Relaxed structures: Hf2SnSiO8

Superlattices of Hf2SnSiO8 and Zr2SnSiO8 were built with (001) interfaces. Each has n planes of Hf and then n of Zr, and n was varied. Each stands free: its atoms and lattice relaxed, so the two kinds of layer share one in-plane lattice. The two pure crystals are given unstrained, in the same structure.

HfZrSnSiO8 (I-4m2), 1 + 1 superlattice, relaxed in PBE (VASP):
{"group": "I-4m2", "cell": {"a": 6.775, "c": 6.425}, "sites": [["Hf", "2c", 0, 0.5, 0.25], ["O", "8i", 0, 0.1819, 0.3269], ["O", "8i", 0, 0.3065, 0.9711], ["Si", "2b", 0, 0, 0.5], ["Sn", "2d", 0, 0.5, 0.75], ["Zr", "2a", 0, 0, 0]]}

HfZrSnSiO8 (Pmm2), 2 + 2 superlattice, relaxed in PBE (VASP):
{"group": "Pmm2", "cell": {"a": 6.773, "b": 6.776, "c": 6.428}, "sites": [["Hf", "1c", 0.5, 0, 0.7502], ["Hf", "1d", 0.5, 0.5, 0.4963], ["O", "2e", 0.1823, 0, 0.6732], ["O", "2e", 0.3066, 0, 0.0293], ["O", "2f", 0.1965, 0.5, 0.5315], ["O", "2f", 0.3201, 0.5, 0.1747], ["O", "2g", 0, 0.1812, 0.3275], ["O", "2g", 0, 0.3056, 0.969], ["O", "2h", 0.5, 0.195, 0.4704], ["O", "2h", 0.5, 0.3181, 0.826], ["Si", "1a", 0, 0, 0.501], ["Si", "1d", 0.5, 0.5, 0.9986], ["Sn", "1b", 0, 0.5, 0.7492], ["Sn", "1c", 0.5, 0, 0.2507], ["Zr", "1a", 0, 0, 0.0004], ["Zr", "1b", 0, 0.5, 0.2502]]}

Zr2SnSiO8 (I-4m2), relaxed in r2SCAN (VASP):
{"group": "I-4m2", "cell": {"a": 6.748, "c": 6.402}, "sites": [["O", "8i", 0, 0.1813, 0.3284], ["O", "8i", 0, 0.3052, 0.9675], ["Si", "2b", 0, 0, 0.5], ["Sn", "2d", 0, 0.5, 0.75], ["Zr", "2a", 0, 0, 0], ["Zr", "2c", 0, 0.5, 0.25]]}
